Computed properties of NaAgSb2S6 (C2/m)

This crystal was modelled from NaAgTa2S6 (C2/m; itself made from AgTaS3 by substitution) by replacing Ta by Sb.

Structure relaxed by PBE in the program GPAW. Also run on that structure: the hybrid PBE0 (VASP). Relaxed separately: the machine-learned potential PET-MAD-S 1.6.

Computing times, on virtual CPUs of a shared server
Method | k-points | One run
PBE (GPAW) | 9×9×4 | 4 min on 8 CPUs
r2SCAN (VASP) | 9×9×4 | not given
PBE0 (VASP) | 5×5×2 | not given
PET-MAD-S 1.6 | n/a | under 1 s on 1 CPU
One run is the wall time to compute the 10-atom cell from scratch, at fixed geometry with those k-points, plus any analysis of its bands, orbitals and charges, which differs between methods.

An atom moved by 0.9 Å as the cell relaxed, so its bonds may not be those that it was built with. The PBE0 k-mesh misses a band edge, which was reached by a step of 0.21 eV along the PBE bands. The formation energy's elemental references include the S8 molecule.

The crystal is monoclinic (C2/m). Its primitive cell in extended XYZ format, in Å:
10
Lattice="0 -3.9103 0 -7.1001 1.9552 0.1411 0.1301 0 -8.5811" pbc="T T T"
Na 0.065 0 -4.291
S -5.122 0 -3.035
S -1.848 -1.955 -5.405
S -1.604 -1.955 -7.489
S -5.366 0 -0.951
S -1.609 0 -1.986
S -5.361 -1.955 -6.454
Ag 0 0 0
Sb -3.373 -1.955 -1.881
Sb -3.597 0 -6.559

Band gap (eV): PBE gives 0.35, PBE0 gives 1.61
Formation energy (eV/atom): PBE gives −0.205, PET-MAD-S 1.6 gives −0.264
Volume per atom (Å³): PBE gives 23.82, PET-MAD-S 1.6 gives 23.45
Harmonic-mean electron mass (m_e): PBE gives 0.378

In PBE the gap is indirect; the valence edge is mainly S p; the conduction edge is mainly S p and Sb p.

At 0 K, PET-MAD-S 1.6 finds it unstable, with imaginary vibration at the zone centre (down to 48i cm⁻¹).